YAlH6 (R-3m)

YAlH6 was built from YRhH6 (R-3m) by replacing Rh by Al.

r2SCAN: meta-GGA DFT (our DFT code), gave the structure
PBEsol: plane-wave DFT (GPAW), relaxed for itself
PET-MAD-S 1.6: machine-learned potential, relaxed for itself
GAM: plane-wave DFT (VASP), relaxed for itself

Computing times, on virtual CPUs of a shared AMD EPYC server
Method | k-points | One run
r2SCAN (our DFT code) | 11×11×11 | 26 s on 1 CPU
r2SCAN (VASP) | 11×11×11 | not given
PBEsol (GPAW) | 11×11×11 | not given
GAM (VASP) | 11×11×11 | not given
rSCAN (VASP) | 11×11×11 | not given
HSE06 (our DFT code) | 10×10×10 | 30 s on 4 CPUs
PET-MAD-S 1.6 | n/a | under 1 s on 1 CPU
One run is the wall time to compute the 8-atom cell from scratch, at fixed geometry with those k-points, plus any analysis of its bands, orbitals and charges, which differs between methods.

A machine-learned potential finds that this structure, once disturbed, distorts and gains at least 99 meV per atom. GAM is a nonseparable gradient functional of the Minnesota family, made for molecules, including those with transition metals. The density of states is a broadened average over interpolated bands, and can be 20% or more from the value at the Fermi level itself.

Method | Formation energy (eV/atom) | Volume per atom (Å³) | Bulk modulus (GPa) | Density of states at E_F (states/eV per atom)
r2SCAN | −0.191 | 8.61 | n/a | 0.02
PBEsol | −0.176 | 8.28 | n/a | 0.07
PET-MAD-S 1.6 | −0.173 | 8.31 | 60 | n/a
GAM | 0.203 | 8.97 | n/a | 0.03

It has no band gap in r2SCAN, and the states at the Fermi level are mainly H s and Y d. RPA@r2SCAN in the program VASP has no result, as it didn't converge within the allowed steps.

At 0 K, PET-MAD-S 1.6 finds it unstable, with imaginary vibration at the zone centre (down to 245i cm⁻¹).

The crystal is trigonal, R-3m (No. 166, hexagonal axes), with a = 4.305 Å, c = 12.876 Å. Its sites are H 18h (0.5094, 0.0188, 0.0838); Y 3a (0, 0, 0); Al 3b (0, 0, 1/2).